Relaxed structures: BaPbZr2O6

In BaPbZr2O6, one Pb atom in 4 was replaced by Al or Bi. All runs used one cell of 40 atoms, in which the atoms and the lattice relaxed.

BaPbZr2O6 (Pmm2), relaxed in PBEsol (VASP):
{"group": "Pmm2", "cell": {"a": 4.171, "b": 8.333, "c": 4.203}, "sites": [["Ba", "1b", 0, 0.5, 0.9496], ["O", "1c", 0.5, 0, 0.5188], ["O", "1d", 0.5, 0.5, 0.4714], ["O", "2g", 0, 0.2434, 0.4937], ["O", "2h", 0.5, 0.26, 0.9696], ["Pb", "1a", 0, 0, 0.8556], ["Zr", "2h", 0.5, 0.2495, 0.4488]]}

Al substituting for Pb in BaPbZr2O6 (Pmm2), 1 in 4, spin-polarized, relaxed in PBEsol (VASP):
{"group": "Fmm2", "cell": {"a": 16.614, "b": 16.845, "c": 8.401}, "sites": [["Al", "4a", 0, 0, 0.7393], ["Ba", "8b", 0.25, 0.25, 0.0154], ["Ba", "8d", 0.2482, 0, 0.0176], ["O", "8c", 0, 0.1069, 0.7388], ["O", "8c", 0, 0.1279, 0.2405], ["O", "8d", 0.1108, 0, 0.759], ["O", "8d", 0.1208, 0, 0.2482], ["O", "16e", 0.1246, 0.1314, 0.0103], ["O", "16e", 0.1353, 0.2484, 0.2584], ["O", "16e", 0.1353, 0.1281, 0.5125], ["O", "16e", 0.2485, 0.1139, 0.7617], ["Pb", "4a", 0, 0, 0.0931], ["Pb", "8c", 0, 0.228, 0.0355], ["Zr", "16e", 0.1251, 0.1298, 0.7622], ["Zr", "16e", 0.1263, 0.1251, 0.2745]]}

Bi substituting for Pb in BaPbZr2O6 (Pmm2), 1 in 4, spin-polarized, relaxed in PBEsol (VASP):
{"group": "Fmm2", "cell": {"a": 16.728, "b": 16.736, "c": 8.393}, "sites": [["Ba", "8b", 0.25, 0.25, 0.0247], ["Ba", "8c", 0, 0.25, 0.0237], ["Bi", "4a", 0, 0, 0.6125], ["O", "8c", 0, 0.1261, 0.2488], ["O", "8c", 0, 0.1261, 0.7499], ["O", "8d", 0.1267, 0, 0.7403], ["O", "8d", 0.1274, 0, 0.2369], ["O", "16e", 0.1248, 0.1298, 0.5155], ["O", "16e", 0.125, 0.1296, 0.0143], ["O", "16e", 0.1265, 0.2494, 0.2648], ["O", "16e", 0.2493, 0.1238, 0.2527], ["Pb", "4a", 0, 0, 0.0658], ["Pb", "8d", 0.2489, 0, 0.0704], ["Zr", "16e", 0.1237, 0.1238, 0.2759], ["Zr", "16e", 0.1275, 0.1273, 0.775]]}
